Crystal record: Ti2Pt2S7Te (Cm)

Ti2Pt2S7Te was derived from Sn2Pt2S7Te (Cm; itself made from SnS2 by substitution) by replacing Sn by Ti.

How was it computed?
Our DFT code relaxed the cell in r2SCAN, with our DFT code's soft PAW datasets, plane waves to 500 eV, Gaussian smearing of 0.02 eV. That geometry also served for the hybrid HSE06 (VASP). A copy was also relaxed with PBEsol (our DFT code).

Computing times, on virtual CPUs of a shared AMD EPYC server
Method | k-points | One run
r2SCAN (our DFT code) | 4×4×4 | 1.7 min on 1 CPU
PBEsol (our DFT code) | 4×4×4 | 49 s on 1 CPU
r2SCAN+D3(BJ) (our DFT code) | 4×4×4 | 59 s on 1 CPU
HSE06 (VASP) | 3×3×2 | not given
One run is the wall time to compute the 12-atom cell from scratch, at fixed geometry with those k-points, plus any analysis of its bands, orbitals and charges, which differs between methods.

Spin-orbit coupling is left out of the properties listed below, though the crystal holds Pt and Te. The formation energy's elemental references include the S8 molecule.

Where are the atoms?
The crystal is monoclinic, Cm (No. 8), with a = 11.515 Å, b = 7.502 Å, c = 6.925 Å, β = 124.3°. Its sites are S 4b (0.3846, 0.221, 0.384), 2a (0.6277, 0, 0.838), 2a (0.1006, 0, 0.854), 4b (0.3858, 0.225, 0.890), 2a (0.1121, 0, 0.387); Ti 2a (0.3572, 0, 0.621), 2a (0.3402, 0, 0.085); Te 2a (0.6539, 0, 0.397); Pt 4b (0.1337, 0.243, 0.636).

What does the calculation predict?
Property | Method and value
Band gap (eV) | r2SCAN gives 0.16, HSE06 gives 0.56, PBEsol gives 0.00
Formation energy (eV/atom) | r2SCAN gives −0.906, PBEsol gives −0.819
Volume per atom (Å³) | r2SCAN gives 20.60, PBEsol gives 19.32
Bulk modulus (GPa) | PBEsol gives 50
Shear modulus (GPa) | PBEsol gives 27
Debye temperature from elasticity (K) | PBEsol gives 261

What is known of its stability?
At 0 K, r2SCAN finds no imaginary vibration at the zone centre.